Relaxed structures: Ga3Al2NP4

Films of Ga3Al2NP4 with (11-20) faces were cut to different thicknesses. Each has the bulk's composition, and bare surfaces. Indices refer to the conventional cell of the ordered crystal (R3m). The in-plane lattice was held at the bulk's, and all atoms relaxed.

The (11-20) surface of Ga3Al2NP4 (R3m), 3.7 Å film, relaxed in PBEsol (Quantum ESPRESSO):
20
Lattice="15.3434 0 0 -0.9091 6.4048 0 0 0 14.8675" pbc="T T F"
P 10.718 5.018 6.15
P 14.247 1.584 6.243
P 8.034 2.21 6.182
P 4.313 5.915 6.271
Ga 5.997 1.543 7.077
Ga 8.748 4.233 7.105
Al 12.407 0.534 7.261
N 1.577 3.732 7.334
Ga 2.261 5.479 7.251
Al 0.26 0.174 7.431
Al -0.195 3.376 7.437
N 2.032 0.53 7.533
Ga 2.716 2.277 7.617
Al 11.952 3.737 7.606
Ga 9.203 1.03 7.762
Ga 5.543 4.746 7.79
P 4.767 2.712 8.596
P 13.793 4.786 8.624
P 11.173 1.815 8.718
P 7.579 5.412 8.685

The (11-20) surface of Ga3Al2NP4 (R3m), 5.6 Å film, relaxed in PBEsol (Quantum ESPRESSO):
30
Lattice="15.3434 0 0 -0.9091 6.4048 0 0 0 16.735" pbc="T T F"
P 14.731 1.001 6.234
P 8.112 2.151 6.204
P 10.872 4.808 6.2
P 4.273 5.963 6.214
Ga 5.902 1.691 6.746
Al 12.51 0.536 6.778
Al -0.098 3.174 6.831
Ga 8.676 4.332 6.752
N 1.628 3.722 6.874
Ga 2.12 5.556 6.999
Al 0.249 0.245 8.368
N 2.154 0.388 8.368
Ga 8.883 1.428 8.368
P 11.253 1.744 8.368
Ga 2.408 2.637 8.368
P 4.734 2.912 8.368
Al 11.603 4.086 8.368
P 13.938 4.391 8.368
Ga 5.101 5.24 8.368
P 7.46 5.531 8.368
Ga 2.12 5.556 9.736
Al -0.098 3.174 9.904
N 1.628 3.722 9.861
Al 12.51 0.536 9.957
Ga 5.902 1.691 9.989
Ga 8.676 4.332 9.983
P 14.731 1.001 10.501
P 8.112 2.151 10.531
P 10.872 4.808 10.535
P 4.273 5.963 10.521

The (11-20) surface of Ga3Al2NP4 (R3m), 7.5 Å film, relaxed in PBEsol (Quantum ESPRESSO):
40
Lattice="15.3434 0 0 -0.9091 6.4048 0 0 0 18.6025" pbc="T T F"
P 8.058 2.155 6.127
P 10.929 4.805 6.14
P 14.733 1.053 6.173
P 4.239 5.931 6.196
Al 12.561 0.505 6.848
Ga 5.897 1.627 6.82
Ga 8.763 4.272 6.795
Al -0.09 3.153 6.991
N 1.621 3.727 7.145
Ga 2.188 5.549 7.236
Al 0.257 0.225 8.23
Ga 8.91 1.351 8.182
Al 11.682 4.02 8.233
Ga 5.243 5.121 8.18
P 11.237 1.712 8.349
N 2.144 0.393 8.405
Ga 2.433 2.549 8.423
P 4.765 2.841 8.431
P 7.559 5.462 8.379
P 13.996 4.393 8.465
P 14.45 1.191 10.138
P 8.014 2.26 10.224
N 1.689 3.595 10.197
Ga 1.978 5.752 10.18
P 4.311 6.044 10.172
P 10.782 4.914 10.254
Al 12.137 0.817 10.37
Ga 5.697 1.919 10.423
Al -0.197 3.427 10.373
Ga 8.455 4.554 10.421
Ga 2.642 2.347 11.367
N 2.076 0.524 11.458
Al -0.545 6.355 11.612
Ga 9.218 1.069 11.808
Al 12.107 3.707 11.754
Ga 5.443 4.829 11.782
P 4.694 2.729 12.406
P 14.278 4.256 12.429
P 11.384 1.603 12.462
P 7.603 5.357 12.476
